Relaxed structures: ZrTiNbN3

One point defect at a time was put into ZrTiNbN3: Ti vacancy; Nb-on-Zr antisite; Nb vacancy. The perfect cell has 30 atoms. Its lattice was held, and the atoms relaxed.

A neutral Ti vacancy in ZrTiNbN3 (Imm2), 30-atom cell, relaxed in r2SCAN (VASP):
29
Lattice="4.6714 2.2103 -4.7141 4.6714 2.2103 4.7141 6.2286 -4.4205 0" pbc="T T T"
Zr 9.343 0 -3.282
Zr 6.153 -0.035 -3.077
N 6.229 2.21 -3.115
N 9.344 -2.2 -3.04
N 7.793 -0.038 -1.574
N 10.893 0.038 -1.574
N 4.621 0.102 -1.569
Ti 7.739 -2.166 -1.511
Ti 10.887 -2.122 -1.521
Ti 7.799 2.122 -1.521
N 9.329 -2.226 -0.063
N 6.229 2.21 -0.072
N 9.356 2.226 -0.063
N 6.317 -2.222 -0.025
Nb 3.2 -0.023 -0.039
Nb 6.122 -0.031 -0.041
Nb 9.343 0 -0.002
Nb 12.564 0.031 -0.041
N 12.368 2.222 -0.025
N 7.687 0.001 1.507
N 10.999 -0.001 1.507
Zr 7.862 -2.175 1.637
Zr 10.903 -2.189 1.577
Zr 7.783 2.189 1.577
N 4.67 -0.01 1.674
N 9.393 -2.313 3.145
Ti 6.275 -0.045 3.203
N 6.229 2.21 3.184
Nb 10.814 -2.187 4.676

A neutral Nb-on-Zr antisite in ZrTiNbN3 (Imm2), 30-atom cell, relaxed in r2SCAN (VASP):
30
Lattice="4.6714 2.2103 -4.7141 4.6714 2.2103 4.7141 6.2286 -4.4205 0" pbc="T T T"
Zr 6.239 0.02 -3.163
Zr 9.333 -0.02 -3.163
N 9.34 -2.211 -3.108
N 6.231 2.211 -3.108
Ti 7.72 -2.251 -1.55
N 4.66 0.026 -1.632
N 10.911 -0.026 -1.632
Ti 7.851 2.251 -1.55
N 7.786 0 -1.513
Ti 4.671 2.21 -1.463
N 6.249 -2.202 -0.052
N 9.305 -2.199 -0.117
N 6.266 2.199 -0.117
N 9.322 2.202 -0.052
Nb 3.247 0.022 0.02
Nb 6.106 0.004 -0.001
Nb 9.466 -0.004 -0.001
Nb 12.325 -0.022 0.02
Nb 4.671 2.21 1.493
Zr 7.84 -2.213 1.561
N 7.786 0 1.602
Zr 7.732 2.213 1.561
N 4.685 0.025 1.717
N 10.886 -0.025 1.717
N 9.333 -2.191 3.161
Ti 6.22 -0.047 3.21
Ti 9.352 0.047 3.21
N 6.239 2.191 3.161
N 7.786 0 4.627
Nb 4.671 2.21 4.595

A neutral Nb-on-Zr antisite in ZrTiNbN3 (Imm2), 30-atom cell, relaxed in PBEsol (VASP):
30
Lattice="4.6362 2.1969 -4.6675 4.6362 2.1969 4.6675 6.1816 -4.3938 0" pbc="T T T"
N 9.277 -2.192 -3.055
Zr 6.189 0.004 -3.126
Zr 9.265 -0.004 -3.126
N 6.177 2.192 -3.055
N 4.628 0.008 -1.569
N 10.825 -0.008 -1.569
Ti 7.692 -2.232 -1.541
N 7.727 0 -1.499
Ti 4.636 2.197 -1.479
Ti 7.762 2.232 -1.541
N 6.189 -2.189 -0.071
N 9.261 -2.193 -0.096
N 6.193 2.193 -0.096
N 9.265 2.189 -0.071
Nb 3.146 0.015 0.011
Nb 6.12 0.012 0.008
Nb 9.334 -0.012 0.008
Nb 12.308 -0.015 0.011
Zr 7.752 -2.2 1.536
Nb 4.636 2.197 1.487
Zr 7.702 2.2 1.536
N 7.727 0 1.605
N 4.632 0.032 1.656
N 10.822 -0.032 1.656
N 9.283 -2.185 3.112
N 6.171 2.185 3.112
Ti 6.169 -0.004 3.152
Ti 9.285 0.004 3.152
N 7.727 0 4.575
Nb 4.636 2.197 4.61

A neutral Nb vacancy in ZrTiNbN3 (Imm2), 30-atom cell, relaxed in r2SCAN (VASP):
29
Lattice="4.6714 2.2103 -4.7141 4.6714 2.2103 4.7141 6.2286 -4.4205 0" pbc="T T T"
Zr 9.343 -0.06 -3.179
Zr 6.229 0.06 -3.179
N 9.236 -2.213 -2.992
N 6.336 2.213 -2.992
N 4.675 0.002 -1.621
N 10.896 -0.002 -1.621
Ti 7.692 -2.263 -1.541
N 7.786 0 -1.512
Ti 4.671 2.21 -1.532
Ti 7.88 2.263 -1.541
N 6.192 -2.126 -0.09
Nb 3.14 0.032 -0.068
Nb 12.431 -0.032 -0.068
N 9.379 2.126 -0.09
N 9.345 -2.251 -0.046
Nb 9.447 -0.097 -0.027
Nb 6.125 0.097 -0.027
N 6.226 2.251 -0.046
Zr 7.709 -2.255 1.508
Zr 7.862 2.255 1.508
N 7.786 0 1.575
N 4.685 -0.014 1.659
N 10.886 0.014 1.659
Zr 4.671 2.21 1.706
N 9.277 -2.205 3.126
N 6.295 2.205 3.126
Ti 6.226 0.046 3.198
Ti 9.346 -0.046 3.198
N 7.786 0 4.642

A neutral Nb vacancy in ZrTiNbN3 (Imm2), 30-atom cell, relaxed in PBEsol (VASP):
29
Lattice="4.6362 2.1969 -4.6675 4.6362 2.1969 4.6675 6.1816 -4.3938 0" pbc="T T T"
Zr 6.175 0.046 -3.147
Zr 9.279 -0.046 -3.147
N 9.185 -2.198 -2.982
N 6.269 2.198 -2.982
N 4.638 0.005 -1.571
N 10.816 -0.005 -1.571
Ti 7.647 -2.241 -1.509
N 7.727 0 -1.507
Ti 4.636 2.197 -1.549
Ti 7.807 2.241 -1.509
N 9.279 -2.241 -0.06
N 6.143 -2.12 -0.094
Nb 3.083 0.02 -0.051
Nb 12.371 -0.02 -0.051
N 9.311 2.12 -0.094
N 6.175 2.241 -0.06
Nb 9.328 -0.09 -0.021
Nb 6.126 0.09 -0.021
Zr 7.659 -2.236 1.496
Zr 7.794 2.236 1.496
N 4.645 -0.012 1.628
N 7.727 0 1.573
N 10.809 0.012 1.628
Zr 4.636 2.197 1.665
N 9.224 -2.194 3.116
N 6.23 2.194 3.116
Ti 6.168 0.036 3.152
Ti 9.286 -0.036 3.152
N 7.727 0 4.583
